YSc3HfZrO10 (Cm)

YSc3HfZrO10 was modelled from Y4HfZrO10 (Amm2; itself made from La2HfO5 by substitution) by replacing 75% of the Y by Sc in an ordered pattern.

We optimised the atoms and lattice with plane-wave r2SCAN in VASP, keeping the symmetry. For comparison we relaxed it with PBE (VASP) and the machine-learned potential SevenNet-0.

Computing times, on virtual CPUs of a shared server
Method | k-points | One run
r2SCAN (VASP) | 2×6×6 | 3.1 min on 6 CPUs
PBE (VASP) | 2×6×6 | 4.2 min on 2 CPUs
SevenNet-0 | n/a | under 1 s on 1 CPU
One run is the wall time to compute the 16-atom cell from scratch, at fixed geometry with those k-points, plus any analysis of its bands, orbitals and charges, which differs between methods.

data_YSc3HfZrO10
_symmetry_space_group_name_H-M 'Cm'
_symmetry_Int_Tables_number 8
_cell_length_a 10.647
_cell_length_b 3.982
_cell_length_c 10.583
_cell_angle_alpha 90
_cell_angle_beta 90.79
_cell_angle_gamma 90
loop_
_atom_site_label
_atom_site_fract_x
_atom_site_fract_y
_atom_site_fract_z
O1 0.0415 0 0.3729
O2 0.3009 0 0.6749
O3 0.046 0 0.6364
O4 0.3003 0 0.3344
O5 0.2548 0 0.9901
O6 0.7516 0 0.5031
O7 0.9565 0 0.8682
O8 0.9422 0 0.1361
O9 0.701 0 0.8253
O10 0.7062 0 0.1632
Sc1 0.1403 0 0.8088
Y1 0.136 0 0.184
Sc2 0.8599 0 0.314
Sc3 0.8626 0 0.691
Zr1 0.1834 0 0.5033
Hf1 0.8167 0 0.9944

Property | r2SCAN | PBE | SevenNet-0
Band gap (eV) | 5.02 | 4.44 | n/a
Formation energy (eV/atom) | −3.855 | −3.542 | −3.541
Volume per atom (Å³) | 14.02 | 14.25 | 14.38
Bulk modulus (GPa) | n/a | n/a | 149

In r2SCAN the gap is indirect; the valence edge is mainly O p; the conduction edge is mainly Zr d and Sc d.

At 0 K, SevenNet-0 finds no imaginary vibration in a supercell of 64 atoms. Its r2SCAN energy of mixing from Y4HfZrO10 and Sc4HfZrO10 in the Amm2 structure is +15 meV/atom.